Relaxed structures: C5H4Br2OS2

In C5H4Br2OS2, every Br atom was replaced by F, Cl or I. Each began in the structure of C5H4Br2OS2, and the atoms and the lattice relaxed within its symmetry.

C5H4Br2OS2 (C2/c), relaxed in r2SCAN+D3(BJ)-ATM:
{"group": "C2/c", "cell": {"a": 14.917, "b": 7.871, "c": 7.422, "beta": 105.48}, "sites": [["Br", "8f", 0.1922, 0.3714, 0.757], ["C", "4e", 0, 0.1604, 0.25], ["C", "8f", 0.0432, 0.1616, 0.81], ["C", "8f", 0.0961, 0.3145, 0.8893], ["H", "8f", 0.0536, 0.4277, 0.8758], ["H", "8f", 0.1363, 0.2973, 0.0333], ["O", "4e", 0, 0.3141, 0.25], ["S", "8f", 0.0943, 0.0349, 0.3771]]}

C5H4F2OS2 (C2/c), relaxed in rVV10:
{"group": "C2/c", "cell": {"a": 13.513, "b": 7.815, "c": 7.165, "beta": 111.24}, "sites": [["C", "4e", 0, 0.1496, 0.75], ["C", "8f", 0.0506, 0.1765, 0.3186], ["C", "8f", 0.1145, 0.333, 0.404], ["F", "8f", 0.1848, 0.3664, 0.2966], ["H", "8f", 0.0654, 0.4472, 0.387], ["H", "8f", 0.1653, 0.3161, 0.5615], ["O", "4e", 0, 0.3062, 0.75], ["S", "8f", 0.1105, 0.0228, 0.8969]]}

C5H4F2OS2 (C2/c), relaxed in r2SCAN+D3(BJ)-ATM:
{"group": "C2/c", "cell": {"a": 13.682, "b": 7.849, "c": 7.234, "beta": 111.25}, "sites": [["C", "4e", 0, 0.1482, 0.25], ["C", "8f", 0.0494, 0.1741, 0.8182], ["C", "8f", 0.1124, 0.3291, 0.904], ["F", "8f", 0.1831, 0.36, 0.806], ["H", "8f", 0.0634, 0.4416, 0.8844], ["H", "8f", 0.1593, 0.3121, 0.0607], ["O", "4e", 0, 0.3026, 0.25], ["S", "8f", 0.1076, 0.0227, 0.3952]]}

C5H4F2OS2 (C2/c), relaxed in HSE06+D3(BJ):
{"group": "C2/c", "cell": {"a": 13.872, "b": 7.829, "c": 7.273, "beta": 111.03}, "sites": [["C", "4e", 0, 0.1461, 0.25], ["C", "8f", 0.049, 0.1759, 0.8149], ["C", "8f", 0.1123, 0.3303, 0.8982], ["F", "8f", 0.1831, 0.356, 0.8048], ["H", "8f", 0.065, 0.4444, 0.876], ["H", "8f", 0.1564, 0.3145, 0.0549], ["O", "4e", 0, 0.3003, 0.25], ["S", "8f", 0.1062, 0.0214, 0.3896]]}

C5H4Cl2OS2 (C2/c), relaxed in rVV10:
{"group": "C2/c", "cell": {"a": 14.416, "b": 7.832, "c": 7.267, "beta": 107.02}, "sites": [["C", "4e", 0, 0.1612, 0.25], ["C", "8f", 0.0461, 0.1648, 0.8111], ["C", "8f", 0.1035, 0.3199, 0.8893], ["Cl", "8f", 0.1914, 0.3687, 0.755], ["H", "8f", 0.059, 0.4345, 0.8766], ["H", "8f", 0.1481, 0.3036, 0.0383], ["O", "4e", 0, 0.3173, 0.25], ["S", "8f", 0.1006, 0.0342, 0.3812]]}

C5H4Cl2OS2 (C2/c), relaxed in r2SCAN+D3(BJ)-ATM:
{"group": "C2/c", "cell": {"a": 14.569, "b": 7.835, "c": 7.331, "beta": 106.61}, "sites": [["C", "4e", 0, 0.1582, 0.25], ["C", "8f", 0.0448, 0.1648, 0.8108], ["C", "8f", 0.1007, 0.3192, 0.8905], ["Cl", "8f", 0.1886, 0.369, 0.7648], ["H", "8f", 0.0561, 0.4319, 0.8776], ["H", "8f", 0.142, 0.3018, 0.0381], ["O", "4e", 0, 0.3128, 0.25], ["S", "8f", 0.0978, 0.0324, 0.3791]]}

C5H4Cl2OS2 (C2/c), relaxed in HSE06+D3(BJ):
{"group": "C2/c", "cell": {"a": 14.593, "b": 7.803, "c": 7.342, "beta": 106.72}, "sites": [["C", "4e", 0, 0.157, 0.25], ["C", "8f", 0.045, 0.1662, 0.8085], ["C", "8f", 0.1023, 0.3205, 0.8854], ["Cl", "8f", 0.1895, 0.3645, 0.761], ["H", "8f", 0.0585, 0.4347, 0.8713], ["H", "8f", 0.1428, 0.304, 0.0335], ["O", "4e", 0, 0.3115, 0.25], ["S", "8f", 0.0978, 0.0318, 0.3758]]}

C5H4I2OS2 (C2/c), relaxed in rVV10:
{"group": "C2/c", "cell": {"a": 15.423, "b": 7.946, "c": 7.534, "beta": 104.85}, "sites": [["C", "4e", 0, 0.1717, 0.25], ["C", "8f", 0.0415, 0.1508, 0.8106], ["C", "8f", 0.0912, 0.3026, 0.8901], ["H", "8f", 0.0498, 0.4154, 0.8788], ["H", "8f", 0.1317, 0.2853, 0.0309], ["I", "8f", 0.196, 0.377, 0.7467], ["O", "4e", 0, 0.3252, 0.25], ["S", "8f", 0.0912, 0.0457, 0.3784]]}

C5H4I2OS2 (C2/c), relaxed in r2SCAN+D3(BJ)-ATM:
{"group": "C2/c", "cell": {"a": 15.571, "b": 7.974, "c": 7.609, "beta": 104.8}, "sites": [["C", "4e", 0, 0.1658, 0.25], ["C", "8f", 0.0408, 0.1528, 0.8098], ["C", "8f", 0.0898, 0.3034, 0.8891], ["H", "8f", 0.0485, 0.4143, 0.8784], ["H", "8f", 0.1282, 0.2853, 0.0285], ["I", "8f", 0.1923, 0.3763, 0.7515], ["O", "4e", 0, 0.3174, 0.25], ["S", "8f", 0.0891, 0.0413, 0.3758]]}

C5H4I2OS2 (C2/c), relaxed in HSE06+D3(BJ):
{"group": "C2/c", "cell": {"a": 15.409, "b": 7.898, "c": 7.528, "beta": 104.52}, "sites": [["C", "4e", 0, 0.1644, 0.25], ["C", "8f", 0.0413, 0.1556, 0.8082], ["C", "8f", 0.092, 0.3073, 0.8859], ["H", "8f", 0.0508, 0.4201, 0.8735], ["H", "8f", 0.1292, 0.2901, 0.0276], ["I", "8f", 0.1958, 0.3733, 0.7499], ["O", "4e", 0, 0.3168, 0.25], ["S", "8f", 0.0898, 0.0401, 0.3741]]}

C5H4Cl2OS2 (C2/c), held on the lattice of C5H4Br2OS2, relaxed in r2SCAN+D3(BJ):
{"group": "C2/c", "cell": {"a": 14.874, "b": 7.856, "c": 7.378, "beta": 105.4}, "sites": [["C", "4e", 0, 0.1544, 0.25], ["C", "8f", 0.0437, 0.1682, 0.8083], ["C", "8f", 0.0989, 0.3213, 0.886], ["Cl", "8f", 0.1881, 0.3654, 0.7643], ["H", "8f", 0.0565, 0.4353, 0.8712], ["H", "8f", 0.1369, 0.3044, 0.0325], ["O", "4e", 0, 0.3086, 0.25], ["S", "8f", 0.0953, 0.0288, 0.3737]]}

C5H4Cl2OS2 (C2/c), held on the lattice of C5H4Br2OS2, relaxed in rVV10:
{"group": "C2/c", "cell": {"a": 14.746, "b": 7.86, "c": 7.374, "beta": 105.56}, "sites": [["C", "4e", 0, 0.1565, 0.25], ["C", "8f", 0.0446, 0.1689, 0.8083], ["C", "8f", 0.1011, 0.3224, 0.885], ["Cl", "8f", 0.1917, 0.3654, 0.7592], ["H", "8f", 0.0589, 0.4382, 0.8696], ["H", "8f", 0.141, 0.3064, 0.0322], ["O", "4e", 0, 0.3121, 0.25], ["S", "8f", 0.0974, 0.0298, 0.3749]]}

C5H4Cl2OS2 (C2/c), held on the lattice of C5H4Br2OS2, relaxed in r2SCAN+D3(BJ)-ATM:
{"group": "C2/c", "cell": {"a": 14.922, "b": 7.872, "c": 7.422, "beta": 105.48}, "sites": [["C", "4e", 0, 0.154, 0.25], ["C", "8f", 0.0436, 0.1681, 0.8082], ["C", "8f", 0.0986, 0.3208, 0.8856], ["Cl", "8f", 0.1875, 0.3649, 0.765], ["H", "8f", 0.0563, 0.4346, 0.8709], ["H", "8f", 0.1364, 0.304, 0.0315], ["O", "4e", 0, 0.3079, 0.25], ["S", "8f", 0.0949, 0.0286, 0.3735]]}

C5H4Cl2OS2 (C2/c), held on the lattice of C5H4Br2OS2, relaxed in HSE06+D3(BJ):
{"group": "C2/c", "cell": {"a": 14.857, "b": 7.821, "c": 7.422, "beta": 105.36}, "sites": [["C", "4e", 0, 0.1541, 0.25], ["C", "8f", 0.0439, 0.1686, 0.806], ["C", "8f", 0.1002, 0.3218, 0.8809], ["Cl", "8f", 0.1891, 0.3608, 0.7617], ["H", "8f", 0.0583, 0.437, 0.8648], ["H", "8f", 0.1372, 0.306, 0.0273], ["O", "4e", 0, 0.3083, 0.25], ["S", "8f", 0.0952, 0.0291, 0.3704]]}
